Relaxed structures: Cs6NiCdO2

Biaxial strain was applied to Cs6NiCdO2 in the (10-10) plane. Positive strain is tensile. The atoms and the rest of the lattice relaxed, so that the only stress is the imposed one.

Cs6NiCdO2 (P-6m2), -0.5% biaxial strain in the (10-10) plane, spin-polarized, relaxed in PBE (VASP):
{"group": "Amm2", "cell": {"a": 7.257, "b": 8.359, "c": 14.604}, "sites": [["Cd", "2a", 0, 0, 0.6674], ["Cs", "2a", 0, 0, 0.1521], ["Cs", "2b", 0.5, 0, 0.8502], ["Cs", "4d", 0, 0.2296, 0.9238], ["Cs", "4e", 0.5, 0.2264, 0.0749], ["Ni", "2b", 0.5, 0, 0.3325], ["O", "4c", 0.25, 0, 0.0002]]}

Cs6NiCdO2 (P-6m2), -1% biaxial strain in the (10-10) plane, spin-polarized, relaxed in PBE (VASP):
{"group": "Amm2", "cell": {"a": 7.221, "b": 8.317, "c": 14.665}, "sites": [["Cd", "2a", 0, 0, 0.6681], ["Cs", "2a", 0, 0, 0.1519], ["Cs", "2b", 0.5, 0, 0.8506], ["Cs", "4d", 0, 0.2308, 0.9239], ["Cs", "4e", 0.5, 0.2275, 0.0748], ["Ni", "2b", 0.5, 0, 0.3313], ["O", "4c", 0.2501, 0, 0.0004]]}

Cs6NiCdO2 (P-6m2), -1.5% biaxial strain in the (10-10) plane, spin-polarized, relaxed in PBE (VASP):
{"group": "Amm2", "cell": {"a": 7.184, "b": 8.275, "c": 14.702}, "sites": [["Cd", "2a", 0, 0, 0.669], ["Cs", "2a", 0, 0, 0.1519], ["Cs", "2b", 0.5, 0, 0.8507], ["Cs", "4d", 0, 0.2319, 0.9238], ["Cs", "4e", 0.5, 0.2285, 0.0748], ["Ni", "2b", 0.5, 0, 0.3299], ["O", "4c", 0.2502, 0, 0.0006]]}

Cs6NiCdO2 (P-6m2), -1.5% biaxial strain in the (10-10) plane, other dimensions held, spin-polarized, relaxed in PBE (VASP):
{"group": "Amm2", "cell": {"a": 7.184, "b": 8.275, "c": 14.551}, "sites": [["Cd", "2a", 0, 0, 0.6678], ["Cs", "2a", 0, 0, 0.153], ["Cs", "2b", 0.5, 0, 0.8495], ["Cs", "4d", 0, 0.232, 0.9232], ["Cs", "4e", 0.5, 0.2286, 0.0753], ["Ni", "2b", 0.5, 0, 0.3318], ["O", "4c", 0.2501, 0, 0.0004]]}
